Trigonal W2V2SeTe7 from first principles

W2V2SeTe7 was derived from W2Mo2SeTe7 (P3m1; itself made from MoTe2 by substitution) by replacing Mo by V.

Method
Structure relaxed by rev-vdW-DF2 in the program VASP. Also run on that structure: r2SCAN (VASP).

Computing times, on virtual CPUs of a shared server
Method | k-points | One run
rev-vdW-DF2 (VASP) | 10×10×1 | 5.7 min on 16 CPUs
r2SCAN (VASP) | 10×10×1 | 14 min on 6 CPUs
One run is the wall time to compute the 12-atom cell from scratch, at fixed geometry with those k-points, plus any analysis of its bands, orbitals and charges, which differs between methods.

The density of states is a broadened average over interpolated bands, and can be 20% or more from the value at the Fermi level itself. The spins were started parallel, and another order may lie lower.

Properties
Property | rev-vdW-DF2 | r2SCAN
Formation energy (eV/atom) | −0.220 | n/a
Spin moment per atom (μB) | 0.14 | 0.17
Volume per atom (Å³) | 24.64 | n/a
Density of states within 0.4 eV of E_F (states/eV per atom) | 0.34 | 0.17

It has no band gap in rev-vdW-DF2, and the states at the Fermi level are mainly V d.

Structure
The crystal is trigonal, P3m1 (No. 156), with a = 3.522 Å, c = 27.520 Å. Its sites are Se 1b (1/3, 2/3, 0.0590); V 1a (0, 0, 0.6281), 1b (1/3, 2/3, 0.8774); Te 1a (0, 0, 0.3082), 1b (1/3, 2/3, 0.1838), 1a (0, 0, 0.4410), 1a (0, 0, 0.8135), 1b (1/3, 2/3, 0.5640), 1b (1/3, 2/3, 0.6920), 1a (0, 0, 0.9415); W 1a (0, 0, 0.1169), 1b (1/3, 2/3, 0.3745).